Monoclinic Rh3CoCu6Al2 from first principles

This crystal was derived from Ru3CoCu6Al2 (Cm; itself made from Cu3Al by substitution) by replacing Ru by Rh.

The DFT code relaxed the cell in r2SCAN, with the DFT code's soft PAW datasets, plane waves to 500 eV, Gaussian smearing of 0.1 eV. A copy was also relaxed with the hybrid HSE06, PBEsol and the machine-learned potential SevenNet-0.

Computing times, on virtual CPUs of a shared AMD EPYC server
Method | k-points | One run
r2SCAN | 8×8×5 | 1.9 min on 6 CPUs
PBEsol | 8×8×5 | 3.4 min on 2 CPUs
r2SCAN+rVV10 | 8×8×5 | 3.7 min on 2 CPUs
HSE03 | 8×8×5 | 8 min on 16 CPUs
HSE06 | 8×8×5 | 3.4 min on 16 CPUs
SevenNet-0 | n/a | under 1 s on 1 CPU
One run is the wall time to compute the 12-atom cell from scratch, at fixed geometry with those k-points, plus any analysis of its bands, orbitals and charges, which differs between methods.

r2SCAN tends to overstate a metal's moments. HSE06 tends to make a metal's bands too wide and its moments too large, so a GGA is often nearer to measurement. The density of states is a broadened average over interpolated bands, and can be 20% or more from the value at the Fermi level itself. Bulk Rh3CoCu6Al2 was computed with parallel spins. At its relaxed geometry under PBEsol, the lower of two antiparallel starts ends within 15 meV per magnetic atom, so the true order is left open. That test may not hold for r2SCAN, which finds much larger moments.

Property | r2SCAN | HSE06 | PBEsol | SevenNet-0
Formation energy (eV/atom) | −0.255 | −0.353 | −0.211 | −0.214
Spin moment per atom (μB) | 0.23 | 0.25 | 0.19 | n/a
Volume per atom (Å³) | 12.47 | 12.78 | 12.26 | 12.80
Bulk modulus (GPa) | n/a | n/a | n/a | 149
Density of states within 0.4 eV of E_F (states/eV per atom) | 0.43 | 0.25 | 0.64 | n/a

It has no band gap in r2SCAN. It has none in HSE03 or HSE06 either.

At 0 K, SevenNet-0 finds no imaginary vibration at the zone centre.

The crystal is monoclinic (Cm). Its primitive cell in extended XYZ format, in Å:
12
Lattice="-1.9288 3.385 -5.6384 1.9288 3.385 -5.6384 0 -6.8763 -0.0093" pbc="T T T"
Al 0 -0.039 -0.045
Al 0 0.025 -3.689
Co 0 -0.084 -7.545
Cu 0 3.312 -11.243
Cu 0 1.61 -5.681
Cu 0 -1.72 -5.602
Cu 0 -3.456 -3.84
Cu 0 1.612 -9.427
Cu 0 3.364 -7.47
Rh 0 5.089 -9.449
Rh 0 -5.157 -1.809
Rh 0 -1.757 -1.911